Relaxed structures: CdRhNiIn

In CdRhNiIn, every In atom was replaced by Sn, Hg, Tl or Pb. Each began in the structure of CdRhNiIn, and the atoms and the lattice relaxed within its symmetry.

CdRhNiIn (F-43m), relaxed in LDA (VASP):
{"group": "F-43m", "cell": {"a": 6.223}, "sites": [["Cd", "4a", 0, 0, 0], ["In", "4b", 0, 0, 0.5], ["Ni", "4c", 0.25, 0.25, 0.25], ["Rh", "4d", 0.25, 0.25, 0.75]]}

CdRhNiIn (F-43m), relaxed in rMS-RPBEl (VASP):
{"group": "F-43m", "cell": {"a": 6.325}, "sites": [["Cd", "4a", 0, 0, 0], ["In", "4b", 0, 0, 0.5], ["Ni", "4c", 0.25, 0.25, 0.25], ["Rh", "4d", 0.25, 0.25, 0.75]]}

CdRhNiIn (F-43m), relaxed in HISS (our DFT code):
{"group": "F-43m", "cell": {"a": 6.282}, "sites": [["Cd", "4a", 0, 0, 0], ["In", "4b", 0, 0, 0.5], ["Ni", "4c", 0.25, 0.25, 0.25], ["Rh", "4d", 0.25, 0.25, 0.75]]}

CdRhNiSn (F-43m), relaxed in PBEsol (our DFT code):
{"group": "F-43m", "cell": {"a": 6.283}, "sites": [["Cd", "4a", 0, 0, 0], ["Ni", "4c", 0.25, 0.25, 0.25], ["Rh", "4d", 0.25, 0.25, 0.75], ["Sn", "4b", 0, 0, 0.5]]}

CdRhNiSn (F-43m), relaxed in rMS-RPBEl (VASP):
{"group": "F-43m", "cell": {"a": 6.326}, "sites": [["Cd", "4a", 0, 0, 0], ["Ni", "4c", 0.25, 0.25, 0.25], ["Rh", "4d", 0.25, 0.25, 0.75], ["Sn", "4b", 0, 0, 0.5]]}

CdRhNiSn (F-43m), relaxed in HSE06 (our DFT code):
{"group": "F-43m", "cell": {"a": 6.309}, "sites": [["Cd", "4a", 0, 0, 0], ["Ni", "4c", 0.25, 0.25, 0.25], ["Rh", "4d", 0.25, 0.25, 0.75], ["Sn", "4b", 0, 0, 0.5]]}

CdRhNiSn (F-43m), relaxed in HISS (our DFT code):
{"group": "F-43m", "cell": {"a": 6.281}, "sites": [["Cd", "4a", 0, 0, 0], ["Ni", "4c", 0.25, 0.25, 0.25], ["Rh", "4d", 0.25, 0.25, 0.75], ["Sn", "4b", 0, 0, 0.5]]}

CdRhNiHg (F-43m), relaxed in PBEsol (our DFT code):
{"group": "F-43m", "cell": {"a": 6.274}, "sites": [["Cd", "4a", 0, 0, 0], ["Hg", "4b", 0, 0, 0.5], ["Ni", "4c", 0.25, 0.25, 0.25], ["Rh", "4d", 0.25, 0.25, 0.75]]}

CdRhNiHg (F-43m), relaxed in rMS-RPBEl (VASP):
{"group": "F-43m", "cell": {"a": 6.332}, "sites": [["Cd", "4a", 0, 0, 0], ["Hg", "4b", 0, 0, 0.5], ["Ni", "4c", 0.25, 0.25, 0.25], ["Rh", "4d", 0.25, 0.25, 0.75]]}

CdRhNiHg (F-43m), relaxed in HSE06 (our DFT code):
{"group": "F-43m", "cell": {"a": 6.319}, "sites": [["Cd", "4a", 0, 0, 0], ["Hg", "4b", 0, 0, 0.5], ["Ni", "4c", 0.25, 0.25, 0.25], ["Rh", "4d", 0.25, 0.25, 0.75]]}

CdRhNiHg (F-43m), relaxed in HISS (our DFT code):
{"group": "F-43m", "cell": {"a": 6.299}, "sites": [["Cd", "4a", 0, 0, 0], ["Hg", "4b", 0, 0, 0.5], ["Ni", "4c", 0.25, 0.25, 0.25], ["Rh", "4d", 0.25, 0.25, 0.75]]}

CdRhNiTl (F-43m), unstable to distortion according to a learned potential, relaxed in PBEsol (our DFT code):
{"group": "F-43m", "cell": {"a": 6.336}, "sites": [["Cd", "4a", 0, 0, 0], ["Ni", "4c", 0.25, 0.25, 0.25], ["Rh", "4d", 0.25, 0.25, 0.75], ["Tl", "4b", 0, 0, 0.5]]}

CdRhNiTl (F-43m), unstable to distortion according to a learned potential, relaxed in rMS-RPBEl (VASP):
{"group": "F-43m", "cell": {"a": 6.387}, "sites": [["Cd", "4a", 0, 0, 0], ["Ni", "4c", 0.25, 0.25, 0.25], ["Rh", "4d", 0.25, 0.25, 0.75], ["Tl", "4b", 0, 0, 0.5]]}

CdRhNiTl (F-43m), unstable to distortion according to a learned potential, relaxed in HSE06 (our DFT code):
{"group": "F-43m", "cell": {"a": 6.373}, "sites": [["Cd", "4a", 0, 0, 0], ["Ni", "4c", 0.25, 0.25, 0.25], ["Rh", "4d", 0.25, 0.25, 0.75], ["Tl", "4b", 0, 0, 0.5]]}

CdRhNiTl (F-43m), unstable to distortion according to a learned potential, relaxed in HISS (our DFT code):
{"group": "F-43m", "cell": {"a": 6.346}, "sites": [["Cd", "4a", 0, 0, 0], ["Ni", "4c", 0.25, 0.25, 0.25], ["Rh", "4d", 0.25, 0.25, 0.75], ["Tl", "4b", 0, 0, 0.5]]}

CdRhNiPb (F-43m), relaxed in PBEsol (our DFT code):
{"group": "F-43m", "cell": {"a": 6.393}, "sites": [["Cd", "4a", 0, 0, 0], ["Ni", "4c", 0.25, 0.25, 0.25], ["Pb", "4b", 0, 0, 0.5], ["Rh", "4d", 0.25, 0.25, 0.75]]}

CdRhNiPb (F-43m), relaxed in LDA (VASP):
{"group": "F-43m", "cell": {"a": 6.339}, "sites": [["Cd", "4a", 0, 0, 0], ["Ni", "4c", 0.25, 0.25, 0.25], ["Pb", "4b", 0, 0, 0.5], ["Rh", "4d", 0.25, 0.25, 0.75]]}

CdRhNiPb (F-43m), relaxed in rMS-RPBEl (VASP):
{"group": "F-43m", "cell": {"a": 6.442}, "sites": [["Cd", "4a", 0, 0, 0], ["Ni", "4c", 0.25, 0.25, 0.25], ["Pb", "4b", 0, 0, 0.5], ["Rh", "4d", 0.25, 0.25, 0.75]]}

CdRhNiPb (F-43m), relaxed in HSE06 (our DFT code):
{"group": "F-43m", "cell": {"a": 6.411}, "sites": [["Cd", "4a", 0, 0, 0], ["Ni", "4c", 0.25, 0.25, 0.25], ["Pb", "4b", 0, 0, 0.5], ["Rh", "4d", 0.25, 0.25, 0.75]]}

CdRhNiPb (F-43m), relaxed in HISS (our DFT code):
{"group": "F-43m", "cell": {"a": 6.381}, "sites": [["Cd", "4a", 0, 0, 0], ["Ni", "4c", 0.25, 0.25, 0.25], ["Pb", "4b", 0, 0, 0.5], ["Rh", "4d", 0.25, 0.25, 0.75]]}

CdRhNiHg (F-43m), held on the lattice of CdRhNiIn, spin-polarized, relaxed in r2SCAN (our DFT code):
{"group": "F-43m", "cell": {"a": 6.308}, "sites": [["Cd", "4a", 0, 0, 0], ["Hg", "4b", 0, 0, 0.5], ["Ni", "4c", 0.25, 0.25, 0.25], ["Rh", "4d", 0.25, 0.25, 0.75]]}

CdRhNiHg (F-43m), held on the lattice of CdRhNiIn, spin-polarized, relaxed in PBEsol (our DFT code):
{"group": "F-43m", "cell": {"a": 6.272}, "sites": [["Cd", "4a", 0, 0, 0], ["Hg", "4b", 0, 0, 0.5], ["Ni", "4c", 0.25, 0.25, 0.25], ["Rh", "4d", 0.25, 0.25, 0.75]]}

CdRhNiHg (F-43m), held on the lattice of CdRhNiIn, spin-polarized, relaxed in rMS-RPBEl (VASP):
{"group": "F-43m", "cell": {"a": 6.325}, "sites": [["Cd", "4a", 0, 0, 0], ["Hg", "4b", 0, 0, 0.5], ["Ni", "4c", 0.25, 0.25, 0.25], ["Rh", "4d", 0.25, 0.25, 0.75]]}
